Crystal record: La3ScSe4O4 (C2)

This crystal was modelled from YSO (Cmce) by replacing S by Se, then replacing Y by Sc, then replacing 75% of the Sc by La in an ordered pattern.

We optimised the atoms and lattice with plane-wave r2SCAN in our DFT code, keeping the symmetry. For comparison we relaxed it with the hybrid HSE06 (our DFT code), PBEsol (our DFT code) and the machine-learned potential MACE-MPA-0.

Computing times, on virtual CPUs of a shared AMD EPYC server
Method | k-points | One run
r2SCAN (our DFT code) | 7×7×6 | 2.1 min on 2 CPUs
PBEsol (our DFT code) | 7×7×6 | 3.2 min on 1 CPU
HSE06 (our DFT code) | 7×7×6 | 91 s on 12 CPUs
MACE-MPA-0 | n/a | under 1 s on 1 CPU
One run is the wall time to compute the 12-atom cell from scratch, at fixed geometry with those k-points, plus any analysis of its bands, orbitals and charges, which differs between methods.

The crystal is monoclinic (C2). Its primitive cell in extended XYZ format, in Å:
12
Lattice="6.6529 -2.9808 0.0003 6.6529 2.9808 -0.0003 0 -0.0006 5.9533" pbc="T T T"
O 9.892 -1.456 1.542
O 9.912 -1.35 4.39
O 9.892 1.456 4.411
O 9.912 1.35 1.564
Se 6.741 -2.027 3.699
Se 6.741 2.026 2.254
Se 6.694 -0.727 0.949
Se 6.694 0.727 5.004
La 2.1 0 0
La 11.087 0 0
La 4.389 0 2.977
Sc 9.086 0 2.977

La has 4 O at 2.38 to 2.54 Å; Sc has 4 O at 2.12 to 2.20 Å.

Band gap (eV): r2SCAN gives 0.83, HSE06 gives 1.24, PBEsol gives 0.43
Formation energy (eV/atom): r2SCAN gives −2.738, HSE06 gives −2.643, PBEsol gives −2.549, MACE-MPA-0 gives −2.622
Volume per atom (Å³): r2SCAN gives 19.68, HSE06 gives 19.54, PBEsol gives 19.03, MACE-MPA-0 gives 19.70
Bulk modulus (GPa): PBEsol gives 92, MACE-MPA-0 gives 81
Harmonic-mean hole mass (m_e): HSE06 gives 0.41
Shear modulus (GPa): PBEsol gives 37, MACE-MPA-0 gives 31

In r2SCAN the gap is indirect; the valence edge is mainly Se p; the conduction edge is mainly Se p. PBEsol in the program GPAW has no result, as it didn't converge within the allowed steps.

At 0 K, r2SCAN finds no imaginary vibration at the zone centre.